Crystal record: Cs2Rb2NaAg3S4 (Fmm2)

This crystal was modelled from CsRbNa2S2 (P4mm) by replacing 75% of the Na by K in an ordered pattern, then replacing K by Ag.

Our DFT code relaxed the cell in r2SCAN, with our DFT code's soft PAW datasets, plane waves to 500 eV, Gaussian smearing of 0.02 eV. That geometry also served for the hybrid HSE06 (our DFT code). A copy was also relaxed with PBEsol (our DFT code) and the machine-learned potential PET-OMat-S.

Computing times, on virtual CPUs of a shared AMD EPYC server
Method | k-points | One run
r2SCAN (our DFT code) | 4×4×4 | 83 s on 1 CPU
PBEsol (our DFT code) | 4×4×4 | 47 s on 1 CPU
r2SCAN+D3(BJ)-ATM (our DFT code) | 4×4×4 | 47 s on 1 CPU
MVS (VASP) | 4×4×4 | not given
HSE06 (our DFT code) | 2×2×2 | 48 s on 1 CPU
HSEsol (VASP) | 2×2×2 | not given
PET-OMat-S | n/a | under 1 s on 1 CPU
One run is the wall time to compute the 12-atom cell from scratch, at fixed geometry with those k-points, plus any analysis of its bands, orbitals and charges, which differs between methods.

The formation energy's elemental references include the S8 molecule.

Band gap (eV): r2SCAN gives 1.55, HSE06 gives 2.07, PBEsol gives 1.02
Formation energy (eV/atom): r2SCAN gives −0.891, PBEsol gives −0.744, PET-OMat-S gives −0.719
Volume per atom (Å³): r2SCAN gives 27.42, PBEsol gives 26.20, PET-OMat-S gives 28.32
Mean static permittivity: r2SCAN gives 11.8
Bulk modulus (GPa): PBEsol gives 25, PET-OMat-S gives 20
Harmonic-mean electron mass (m_e): r2SCAN gives 0.263, PBEsol gives 0.224

In r2SCAN the gap is indirect; the valence edge is mainly S p and Ag d; the conduction edge is mainly Cs s, Rb s and S s.

At 0 K, r2SCAN finds no imaginary vibration at the zone centre.

The crystal is orthorhombic (Fmm2). Its primitive cell in extended XYZ format, in Å:
12
Lattice="-4.5622 4.548 0 -4.5622 -4.548 0 4.5622 0 7.929" pbc="T T T"
Ag 2.281 0 5.103
Ag -2.281 0 5.103
Ag 0 2.274 5.103
Na 0 -2.274 5.088
S 0 0.026 3.561
S -4.562 -0.026 3.561
S -2.314 -2.274 6.577
S -2.249 2.274 6.577
Rb -2.31 -2.274 2.476
Rb -2.252 2.274 2.476
Cs -4.562 -0.012 7.893
Cs 0 0.012 7.893